Crystal record: BiMoN3 (P4mm)

This crystal was modelled from LaMoN3 (P4mm) by replacing La by Bi.

We optimised the atoms and lattice with plane-wave PBE in Quantum ESPRESSO, keeping the symmetry. For comparison we relaxed it with the machine-learned potential PET-OMat-S.

Computing times, on virtual CPUs of a shared server
Method | k-points | One run
PBE (Quantum ESPRESSO) | 10×10×8 | 1.7 min on 4 CPUs
SCAN (VASP) | 10×10×8 | not given
PET-OMat-S | n/a | under 1 s on 1 CPU
One run is the wall time to compute the 5-atom cell from scratch, at fixed geometry with those k-points, plus any analysis of its bands, orbitals and charges, which differs between methods.

The density of states is a broadened average over interpolated bands, and can be 20% or more from the value at the Fermi level itself.

Property | Method and value
Formation energy (eV/atom) | PBE gives 0.184, PET-OMat-S gives 0.104
Volume per atom (Å³) | PBE gives 14.83, PET-OMat-S gives 14.69
Density of states at E_F (states/eV per atom) | PBE gives 0.13

It has no band gap in PBE, and the states at the Fermi level are mainly Mo d and N p.

At 0 K, PET-OMat-S finds it unstable against strain. In PBE it is unstable against its elements.

The crystal is tetragonal (P4mm). Its primitive cell in JSON:
{"lattice_angstrom": [[3.8718, 0.0, 0.0], [0.0, 3.8718, 0.0], [0.0, 0.0, 4.9457]], "species": ["N", "N", "N", "Mo", "Bi"], "fractional": [[0.0, 0.5, 0.6792], [0.0, 0.0, 0.1627], [0.5, 0.0, 0.6792], [0.0, 0.0, 0.8124], [0.5, 0.5, 0.4027]]}